Relaxed structures: MgZrAg

The outermost plane of Ag on both faces of a (110) film of MgZrAg was replaced by Cu, Zn or Au. The film has 30 atoms in its cell. They relaxed, at the in-plane lattice that an earlier step gave it.

A (110) film of MgZrAg, about 12 Å thick (on the ordered crystal's own axes), relaxed in PBEsol:
30
Lattice="11.0159 0 0 0 4.66 0 0 0 22.3083" pbc="T T F"
Mg 1.154 1.165 6.297
Mg 9.862 3.495 6.297
Ag 8.217 1.165 6.576
Ag 2.799 3.495 6.576
Zr 4.507 1.165 6.755
Zr 6.509 3.495 6.755
Mg 10.024 1.165 8.672
Mg 0.992 3.495 8.672
Ag 2.498 1.165 8.827
Ag 8.518 3.495 8.827
Zr 6.563 1.165 8.948
Zr 4.453 3.495 8.948
Mg 0.967 1.165 11.154
Zr 4.434 1.165 11.154
Ag 8.585 1.165 11.154
Ag 2.431 3.495 11.154
Zr 6.582 3.495 11.154
Mg 10.049 3.495 11.154
Zr 6.563 1.165 13.36
Zr 4.453 3.495 13.36
Ag 2.498 1.165 13.481
Ag 8.518 3.495 13.481
Mg 10.024 1.165 13.636
Mg 0.992 3.495 13.636
Zr 4.507 1.165 15.554
Zr 6.509 3.495 15.554
Ag 8.217 1.165 15.733
Ag 2.799 3.495 15.733
Mg 1.154 1.165 16.012
Mg 9.862 3.495 16.012

A (110) film of MgZrAg, about 12 Å thick (on the ordered crystal's own axes), relaxed in r2SCAN:
30
Lattice="11.0159 0 0 0 4.66 0 0 0 22.3083" pbc="T T F"
Mg 1.08 1.165 6.275
Mg 9.936 3.495 6.275
Ag 8.313 1.165 6.525
Ag 2.703 3.495 6.525
Zr 4.471 1.165 6.649
Zr 6.545 3.495 6.649
Mg 10.036 1.165 8.689
Mg 0.98 3.495 8.689
Ag 2.485 1.165 8.784
Ag 8.531 3.495 8.784
Zr 6.557 1.165 8.873
Zr 4.459 3.495 8.873
Mg 0.981 1.165 11.154
Zr 4.442 1.165 11.154
Ag 8.555 1.165 11.154
Ag 2.461 3.495 11.154
Zr 6.574 3.495 11.154
Mg 10.035 3.495 11.154
Zr 6.557 1.165 13.435
Zr 4.459 3.495 13.435
Ag 2.485 1.165 13.524
Ag 8.531 3.495 13.524
Mg 10.036 1.165 13.619
Mg 0.98 3.495 13.619
Zr 4.471 1.165 15.659
Zr 6.545 3.495 15.659
Ag 8.313 1.165 15.784
Ag 2.703 3.495 15.784
Mg 1.08 1.165 16.033
Mg 9.936 3.495 16.033

A (110) film of MgZrAg, about 12 Å thick (on the ordered crystal's own axes), with Cu for the outermost Ag, spin-polarized, relaxed in PBEsol:
30
Lattice="11.0159 0 0 0 4.66 0 0 0 22.7139" pbc="T T F"
Mg 1.301 1.165 6.539
Mg 9.715 3.495 6.539
Cu 7.988 1.165 6.917
Cu 3.028 3.495 6.917
Zr 4.499 1.165 6.962
Zr 6.517 3.495 6.962
Mg 9.985 1.165 8.781
Mg 1.031 3.495 8.781
Ag 2.52 1.165 9.062
Ag 8.496 3.495 9.062
Zr 6.569 1.165 9.159
Zr 4.447 3.495 9.159
Mg 0.936 1.165 11.357
Zr 4.435 1.165 11.357
Ag 8.62 1.165 11.357
Ag 2.396 3.495 11.357
Zr 6.581 3.495 11.357
Mg 10.08 3.495 11.357
Zr 6.569 1.165 13.555
Zr 4.447 3.495 13.555
Ag 2.52 1.165 13.652
Ag 8.496 3.495 13.652
Mg 9.985 1.165 13.933
Mg 1.031 3.495 13.933
Zr 4.499 1.165 15.752
Cu 7.988 1.165 15.797
Cu 3.028 3.495 15.797
Zr 6.517 3.495 15.752
Mg 1.301 1.165 16.175
Mg 9.715 3.495 16.175

A (110) film of MgZrAg, about 12 Å thick (on the ordered crystal's own axes), with Cu for the outermost Ag, spin-polarized, relaxed in r2SCAN (doubtful):
30
Lattice="11.0159 0 0 0 4.66 0 0 0 22.7139" pbc="T T F"
Mg 1.209 1.165 6.556
Mg 9.807 3.495 6.556
Zr 4.483 1.165 6.813
Zr 6.533 3.495 6.813
Cu 8.111 1.165 6.883
Cu 2.905 3.495 6.883
Mg 9.997 1.165 8.828
Mg 1.018 3.495 8.828
Ag 2.53 1.165 9.03
Ag 8.486 3.495 9.03
Zr 6.559 1.165 9.07
Zr 4.457 3.495 9.07
Mg 0.96 1.165 11.357
Zr 4.447 1.165 11.357
Ag 8.567 1.165 11.357
Ag 2.449 3.495 11.357
Zr 6.569 3.495 11.357
Mg 10.056 3.495 11.357
Zr 6.559 1.165 13.644
Zr 4.457 3.495 13.644
Ag 2.53 1.165 13.684
Ag 8.486 3.495 13.684
Mg 9.997 1.165 13.886
Mg 1.018 3.495 13.886
Cu 8.111 1.165 15.83
Cu 2.905 3.495 15.83
Zr 4.483 1.165 15.901
Zr 6.533 3.495 15.901
Mg 1.209 1.165 16.158
Mg 9.807 3.495 16.158

A (110) film of MgZrAg, about 12 Å thick (on the ordered crystal's own axes), with Zn for the outermost Ag, relaxed in PBEsol:
30
Lattice="11.0159 0 0 0 4.66 0 0 0 22.7139" pbc="T T F"
Mg 1.287 1.165 6.515
Mg 9.729 3.495 6.515
Zn 8.051 1.165 6.676
Zn 2.965 3.495 6.676
Zr 4.515 1.165 7.013
Zr 6.501 3.495 7.013
Mg 10.013 1.165 8.801
Mg 1.003 3.495 8.801
Ag 2.485 1.165 9.096
Ag 8.531 3.495 9.096
Zr 6.608 1.165 9.178
Zr 4.408 3.495 9.178
Mg 0.91 1.165 11.357
Zr 4.443 1.165 11.357
Ag 8.654 1.165 11.357
Ag 2.361 3.495 11.357
Zr 6.573 3.495 11.357
Mg 10.106 3.495 11.357
Zr 6.608 1.165 13.536
Zr 4.408 3.495 13.536
Ag 2.485 1.165 13.618
Ag 8.531 3.495 13.618
Mg 10.013 1.165 13.913
Mg 1.003 3.495 13.913
Zr 4.515 1.165 15.701
Zr 6.501 3.495 15.701
Zn 8.051 1.165 16.038
Zn 2.965 3.495 16.038
Mg 1.287 1.165 16.199
Mg 9.729 3.495 16.199

A (110) film of MgZrAg, about 12 Å thick (on the ordered crystal's own axes), with Zn for the outermost Ag, relaxed in r2SCAN:
30
Lattice="11.0159 0 0 0 4.66 0 0 0 22.7139" pbc="T T F"
Mg 1.216 1.165 6.489
Mg 9.8 3.495 6.489
Zn 8.155 1.165 6.627
Zn 2.861 3.495 6.627
Zr 4.475 1.165 6.875
Zr 6.541 3.495 6.875
Mg 10.024 1.165 8.817
Mg 0.992 3.495 8.817
Ag 2.485 1.165 9.053
Zr 6.594 1.165 9.095
Zr 4.422 3.495 9.095
Ag 8.531 3.495 9.053
Mg 0.93 1.165 11.357
Zr 4.453 1.165 11.357
Ag 8.614 1.165 11.357
Ag 2.402 3.495 11.357
Zr 6.563 3.495 11.357
Mg 10.086 3.495 11.357
Zr 6.594 1.165 13.619
Zr 4.422 3.495 13.619
Ag 2.485 1.165 13.661
Ag 8.531 3.495 13.661
Mg 10.024 1.165 13.897
Mg 0.992 3.495 13.897
Zr 4.475 1.165 15.839
Zr 6.541 3.495 15.839
Zn 8.155 1.165 16.086
Zn 2.861 3.495 16.086
Mg 1.216 1.165 16.225
Mg 9.8 3.495 16.225

A (110) film of MgZrAg, about 12 Å thick (on the ordered crystal's own axes), with Au for the outermost Ag, relaxed in PBEsol:
30
Lattice="11.0159 0 0 0 4.66 0 0 0 22.7139" pbc="T T F"
Mg 1.244 1.165 6.507
Mg 9.772 3.495 6.507
Au 8.113 1.165 6.821
Au 2.903 3.495 6.821
Zr 4.486 1.165 6.89
Zr 6.53 3.495 6.89
Mg 10.003 1.165 8.827
Mg 1.013 3.495 8.827
Ag 2.534 1.165 9.065
Zr 6.547 1.165 9.138
Zr 4.469 3.495 9.138
Ag 8.482 3.495 9.065
Mg 0.956 1.165 11.357
Zr 4.433 1.165 11.357
Ag 8.581 1.165 11.357
Ag 2.435 3.495 11.357
Zr 6.583 3.495 11.357
Mg 10.06 3.495 11.357
Ag 2.534 1.165 13.649
Zr 6.547 1.165 13.576
Zr 4.469 3.495 13.576
Ag 8.482 3.495 13.649
Mg 10.003 1.165 13.887
Mg 1.013 3.495 13.887
Zr 4.486 1.165 15.824
Zr 6.53 3.495 15.824
Au 8.113 1.165 15.893
Au 2.903 3.495 15.893
Mg 1.244 1.165 16.207
Mg 9.772 3.495 16.207

A (110) film of MgZrAg, about 12 Å thick (on the ordered crystal's own axes), with Au for the outermost Ag, relaxed in r2SCAN:
30
Lattice="11.0159 0 0 0 4.66 0 0 0 22.7139" pbc="T T F"
Mg 1.165 1.165 6.481
Mg 9.851 3.495 6.481
Zr 4.437 1.165 6.803
Au 8.217 1.165 6.784
Au 2.799 3.495 6.784
Zr 6.579 3.495 6.803
Mg 10.022 1.165 8.844
Mg 0.994 3.495 8.844
Ag 2.508 1.165 9.036
Ag 8.507 3.495 9.036
Zr 6.546 1.165 9.067
Zr 4.47 3.495 9.067
Mg 0.961 1.165 11.357
Zr 4.441 1.165 11.357
Ag 8.559 1.165 11.357
Ag 2.457 3.495 11.357
Zr 6.575 3.495 11.357
Mg 10.055 3.495 11.357
Zr 6.546 1.165 13.647
Zr 4.47 3.495 13.647
Ag 2.508 1.165 13.678
Ag 8.507 3.495 13.678
Mg 10.022 1.165 13.87
Mg 0.994 3.495 13.87
Zr 4.437 1.165 15.911
Au 8.217 1.165 15.93
Au 2.799 3.495 15.93
Zr 6.579 3.495 15.911
Mg 1.165 1.165 16.233
Mg 9.851 3.495 16.233
